Relaxed structures: SnGe9

In SnGe9, one Ge atom in 27 (site 4 of 5) was replaced by B, P or In. All runs used one cell of 30 atoms, in which the atoms and the lattice relaxed.

SnGe9 (Cm), relaxed in PBEsol:
{"group": "Cm", "cell": {"a": 7.054, "b": 20.404, "c": 4.065, "beta": 125.06}, "sites": [["Ge", "2a", 0.0297, 0, 0.0294], ["Ge", "4b", 0.2483, 0.2969, 0.2486], ["Ge", "4b", 0.2501, 0.1031, 0.2504], ["Ge", "4b", 0.4934, 0.1066, 0.993], ["Ge", "4b", 0.4934, 0.3002, 0.9932], ["Sn", "2a", 0.2497, 0.5, 0.2502]]}

SnGe9 (Cm), relaxed in r2SCAN:
{"group": "Cm", "cell": {"a": 7.064, "b": 20.396, "c": 4.074, "beta": 125.21}, "sites": [["Ge", "2a", 0.0292, 0, 0.0292], ["Ge", "4b", 0.2482, 0.2971, 0.2482], ["Ge", "4b", 0.2505, 0.1031, 0.2504], ["Ge", "4b", 0.4929, 0.1065, 0.9929], ["Ge", "4b", 0.4933, 0.3002, 0.9933], ["Sn", "2a", 0.251, 0.5, 0.251]]}

SnGe9 (started in Cm), relaxed in HSE06:
{"group": "Imm2", "cell": {"a": 4.08, "b": 20.416, "c": 5.776}, "sites": [["Ge", "2b", 0, 0.5, 0.9718], ["Ge", "4d", 0, 0.1063, 0.0069], ["Ge", "4d", 0, 0.2028, 0.7516], ["Ge", "4d", 0, 0.3002, 0.0065], ["Ge", "4d", 0, 0.397, 0.7494], ["Sn", "2a", 0, 0, 0.7489]]}

B substituting for Ge (site 4 of 5) in SnGe9 (Cm), 1 in 27, relaxed in PBEsol:
30
Lattice="4.0199 -0.0004 -5.684 -8.0483 -0.0007 -5.6899 2.0102 10.0922 -2.8411" pbc="T T T"
Ge -0.036 7.684 -11.486
Ge -4.019 4.039 -11.321
Ge -4.019 7.928 -11.317
Ge 1.948 7.97 -10.014
Ge -1.988 4.176 -9.941
Ge -1.986 7.942 -9.938
Ge 1.979 10.061 -8.739
Ge -6.026 2.144 -8.513
Ge -2.004 2.158 -8.527
Ge 2.008 6.06 -8.484
Ge -5.789 6.053 -8.305
Ge -2.271 6.058 -8.324
Ge -0.006 2.099 -7.092
Ge -4.017 2.16 -7.095
B -4.027 6.003 -7.091
Ge -0.07 5.991 -7.124
Ge 4.082 5.993 -7.111
Sn -4.015 10.01 -7.078
Sn -0.005 10.065 -7.08
Sn 4.008 10.067 -7.125
Ge -4.016 0.004 -5.89
Ge -4.049 4.301 -5.814
Ge 0.014 4.066 -5.611
Ge 0.022 7.898 -5.603
Ge -2.07 4.135 -4.316
Ge 2.04 4.156 -4.2
Ge 2.043 7.955 -4.192
Ge -2.038 2.177 -2.84
Ge -0.008 2.101 -1.447
Ge 0.017 0.007 -0.187

B substituting for Ge (site 4 of 5) in SnGe9 (Cm), 1 in 27, relaxed in r2SCAN:
30
Lattice="4.0252 -0.0005 -5.6907 -8.0566 -0.0006 -5.6952 2.0127 10.1044 -2.8443" pbc="T T T"
Ge -0.031 7.705 -11.492
Ge -4.024 4.045 -11.335
Ge -4.024 7.941 -11.331
Ge -1.993 4.171 -9.95
Ge -1.991 7.956 -9.95
Ge 1.957 7.981 -10.02
Ge 1.986 10.076 -8.747
Ge -6.034 2.147 -8.518
Ge -2.006 2.157 -8.535
Ge 2.011 6.065 -8.495
Ge -5.805 6.059 -8.323
Ge -2.261 6.063 -8.339
Ge -0.004 2.099 -7.103
Ge -4.021 2.158 -7.105
B -4.031 6.011 -7.094
Ge -0.064 6.002 -7.125
Ge 4.084 6.003 -7.115
Sn -4.02 10.026 -7.091
Sn -0.004 10.081 -7.095
Sn 4.014 10.083 -7.131
Ge -4.022 0.004 -5.896
Ge -4.051 4.295 -5.812
Ge 0.014 4.069 -5.621
Ge 0.02 7.915 -5.613
Ge -2.066 4.136 -4.314
Ge 2.042 4.153 -4.207
Ge 2.044 7.969 -4.202
Ge -2.037 2.177 -2.841
Ge -0.007 2.101 -1.444
Ge 0.014 0.005 -0.185

B substituting for Ge (site 4 of 5) in SnGe9 (Cm), 1 in 27, relaxed in HSE06:
30
Lattice="4.0305 -0.0005 -5.6964 -8.0677 -0.0006 -5.7011 2.0153 10.1173 -2.8473" pbc="T T T"
Ge -0.032 7.715 -11.508
Ge -4.029 4.051 -11.347
Ge -4.029 7.954 -11.342
Ge -1.995 4.177 -9.961
Ge -1.992 7.966 -9.96
Ge 1.958 7.993 -10.031
Ge 1.987 10.088 -8.752
Ge -6.042 2.147 -8.528
Ge -2.009 2.156 -8.545
Ge 2.013 6.073 -8.504
Ge -5.81 6.067 -8.329
Ge -2.268 6.071 -8.347
Ge -0.004 2.101 -7.11
Ge -4.026 2.161 -7.111
B -4.036 6.02 -7.103
Ge -0.065 6.011 -7.134
Ge 4.09 6.012 -7.123
Sn -4.025 10.037 -7.097
Sn -0.004 10.093 -7.101
Sn 4.019 10.095 -7.138
Ge -4.028 0.004 -5.899
Ge -4.057 4.304 -5.822
Ge 0.014 4.075 -5.627
Ge 0.02 7.927 -5.62
Ge -2.07 4.141 -4.32
Ge 2.044 4.159 -4.211
Ge 2.047 7.979 -4.205
Ge -2.04 2.177 -2.845
Ge -0.007 2.103 -1.445
Ge 0.013 0.005 -0.182

P substituting for Ge (site 4 of 5) in SnGe9 (Cm), 1 in 27, relaxed in PBEsol:
30
Lattice="4.0953 0.0018 -5.7558 -8.1826 0.0023 -5.7501 2.0473 10.1866 -2.8815" pbc="T T T"
Ge -4.096 4.066 -11.469
Ge -4.099 8.026 -11.471
Ge -0.005 7.977 -11.481
Ge -2.067 4.149 -10.061
Ge -2.071 8.084 -10.075
Ge 2.057 8.061 -10.093
Ge 2.031 10.175 -8.822
Ge -6.145 2.16 -8.592
Ge -2.017 2.162 -8.598
Ge -6.114 6.121 -8.553
Ge -2.061 6.122 -8.551
Ge 2.051 6.118 -8.587
Ge -4.086 2.126 -7.23
Ge 0.013 2.104 -7.193
Ge 0.008 6.049 -7.167
Ge 4.098 6.05 -7.169
P -4.094 6.057 -7.179
Sn -4.084 10.17 -7.23
Sn 0.014 10.179 -7.191
Sn 4.081 10.181 -7.223
Ge -4.063 0.021 -5.926
Ge -4.097 4.115 -5.726
Ge 0.015 4.074 -5.699
Ge 0.02 8.006 -5.694
Ge 2.067 4.133 -4.291
Ge -2.04 4.16 -4.32
Ge 2.07 8.095 -4.301
Ge -2.061 2.181 -2.851
Ge -0.008 2.108 -1.464
Ge -0.01 0.018 -0.169

P substituting for Ge (site 4 of 5) in SnGe9 (Cm), 1 in 27, relaxed in r2SCAN:
30
Lattice="4.1065 0.0017 -5.7614 -8.1957 0.0023 -5.7491 2.0527 10.186 -2.8841" pbc="T T T"
Ge -4.098 4.069 -11.47
Ge -4.101 8.025 -11.471
Ge 0.002 7.979 -11.487
Ge -2.063 4.146 -10.064
Ge -2.066 8.081 -10.081
Ge 2.067 8.061 -10.099
Ge 2.043 10.176 -8.826
Ge -6.154 2.161 -8.591
Ge -2.02 2.161 -8.601
Ge -6.131 6.119 -8.554
Ge -2.053 6.12 -8.556
Ge 2.06 6.116 -8.592
Ge -4.09 2.125 -7.232
Ge 0.016 2.103 -7.201
P -4.098 6.057 -7.182
Ge 0.015 6.052 -7.173
Ge 4.107 6.053 -7.174
Sn -4.087 10.171 -7.236
Sn 0.016 10.181 -7.204
Sn 4.096 10.182 -7.229
Ge -4.072 0.02 -5.929
Ge -4.102 4.112 -5.724
Ge 0.016 4.075 -5.705
Ge 0.02 8.009 -5.7
Ge 2.071 4.131 -4.295
Ge -2.04 4.156 -4.319
Ge 2.073 8.093 -4.307
Ge -2.061 2.178 -2.849
Ge -0.006 2.107 -1.461
Ge -0.01 0.015 -0.167

P substituting for Ge (site 4 of 5) in SnGe9 (Cm), 1 in 27, relaxed in HSE06:
30
Lattice="4.1154 0.0016 -5.7673 -8.2099 0.0022 -5.7525 2.0572 10.1937 -2.8869" pbc="T T T"
Ge -4.104 4.072 -11.479
Ge -4.107 8.034 -11.48
Ge 0.004 7.986 -11.5
Ge -2.064 4.15 -10.074
Ge -2.067 8.087 -10.089
Ge 2.072 8.067 -10.11
Ge 2.048 10.183 -8.83
Ge -6.164 2.159 -8.598
Ge -2.021 2.159 -8.61
Ge -6.14 6.123 -8.556
Ge -2.056 6.124 -8.56
Ge 2.065 6.121 -8.6
Ge -4.096 2.127 -7.239
Ge 0.018 2.103 -7.208
P -4.103 6.064 -7.189
Ge 0.017 6.058 -7.18
Ge 4.117 6.059 -7.182
Sn -4.092 10.177 -7.242
Sn 0.018 10.189 -7.21
Sn 4.105 10.189 -7.236
Ge -4.078 0.02 -5.93
Ge -4.109 4.119 -5.731
Ge 0.017 4.079 -5.71
Ge 0.021 8.018 -5.705
Ge 2.075 4.134 -4.298
Ge -2.043 4.159 -4.325
Ge 2.078 8.099 -4.31
Ge -2.065 2.177 -2.852
Ge -0.006 2.108 -1.462
Ge -0.01 0.015 -0.162

In substituting for Ge (site 4 of 5) in SnGe9 (Cm), 1 in 27, relaxed in PBEsol:
30
Lattice="4.0918 0.0001 -5.7881 -8.1893 -0.0004 -5.7921 2.0463 10.2438 -2.894" pbc="T T T"
Ge -4.094 4.102 -11.538
Ge -4.093 8.053 -11.538
Ge 0.018 8.149 -11.501
Sn -2.053 0.036 -10.107
Ge -2.029 4.144 -10.122
Ge -2.025 8.139 -10.143
Ge 2.052 8.166 -10.11
Ge -2.081 10.216 -8.849
Ge -1.966 6.149 -8.713
Ge -6.138 2.2 -8.632
Ge -2.075 2.201 -8.63
Ge 2.042 6.152 -8.649
Ge -0.009 2.105 -7.254
Ge -4.1 2.07 -7.212
In -4.096 6.068 -7.243
Ge 0.011 6.09 -7.248
Ge 4.075 6.086 -7.248
Ge 0.019 0.021 -5.932
Ge -0.019 4.086 -5.775
Ge -0.025 8.081 -5.779
Ge -4.081 3.99 -5.699
Sn -2.063 0.016 -4.363
Ge 2.019 4.159 -4.357
Ge 2.017 8.135 -4.377
Sn 2.062 0.012 -4.314
Ge -2.041 4.133 -4.312
Ge 2.052 10.226 -3.053
Ge 1.963 6.155 -2.921
Ge -2.027 2.17 -2.832
Ge 0.013 2.1 -1.424

In substituting for Ge (site 4 of 5) in SnGe9 (Cm), 1 in 27, relaxed in r2SCAN:
30
Lattice="4.0946 -0.0001 -5.7924 -8.1953 0 -5.7967 2.0472 10.2515 -2.896" pbc="T T T"
Ge -4.097 4.106 -11.548
Ge -4.097 8.061 -11.547
Ge 0.016 8.162 -11.505
Sn -2.054 0.036 -10.119
Ge -2.029 4.143 -10.128
Ge -2.028 8.147 -10.148
Ge 2.052 8.171 -10.118
Ge -2.08 10.226 -8.855
Ge -1.966 6.152 -8.723
Ge 2.043 6.155 -8.656
Ge -6.143 2.198 -8.639
Ge -2.076 2.199 -8.636
Ge -0.009 2.107 -7.256
Ge 0.01 6.096 -7.254
Ge 4.077 6.093 -7.253
Ge -4.102 2.073 -7.217
In -4.099 6.079 -7.246
Ge 0.018 0.02 -5.937
Ge -0.018 4.09 -5.779
Ge -0.025 8.087 -5.783
Ge -4.084 3.994 -5.705
Sn -2.063 0.014 -4.367
Ge 2.02 4.159 -4.357
Ge 2.017 8.14 -4.379
Sn 2.062 0.011 -4.322
Ge -2.044 4.132 -4.315
Ge 2.052 10.235 -3.056
Ge 1.962 6.158 -2.925
Ge -2.03 2.17 -2.835
Ge 0.012 2.103 -1.426

In substituting for Ge (site 4 of 5) in SnGe9 (Cm), 1 in 27, relaxed in HSE06:
30
Lattice="4.1008 -0.0001 -5.7985 -8.2089 0 -5.8036 2.0503 10.2682 -2.8991" pbc="T T T"
Ge -4.105 4.113 -11.562
Ge -4.105 8.078 -11.562
Ge 0.016 8.178 -11.52
Ge -2.033 8.161 -10.16
Sn -2.059 0.037 -10.13
Ge -2.035 4.149 -10.14
Ge 2.055 8.186 -10.129
Ge -2.083 10.242 -8.86
Ge -6.154 2.198 -8.65
Ge -1.969 6.163 -8.733
Ge 2.046 6.165 -8.667
Ge -2.078 2.2 -8.646
Ge -0.009 2.109 -7.264
In -4.107 6.091 -7.254
Ge 0.011 6.107 -7.261
Ge 4.083 6.105 -7.261
Ge -4.11 2.074 -7.225
Ge 0.017 0.02 -5.94
Ge -0.019 4.097 -5.786
Ge -0.025 8.104 -5.79
Ge -4.091 4.001 -5.713
Sn -2.066 0.014 -4.371
Ge 2.024 4.164 -4.362
Ge 2.021 8.156 -4.383
Sn 2.065 0.01 -4.326
Ge -2.047 4.138 -4.32
Ge 2.055 10.252 -3.055
Ge 1.965 6.168 -2.928
Ge -2.034 2.17 -2.839
Ge 0.012 2.105 -1.428
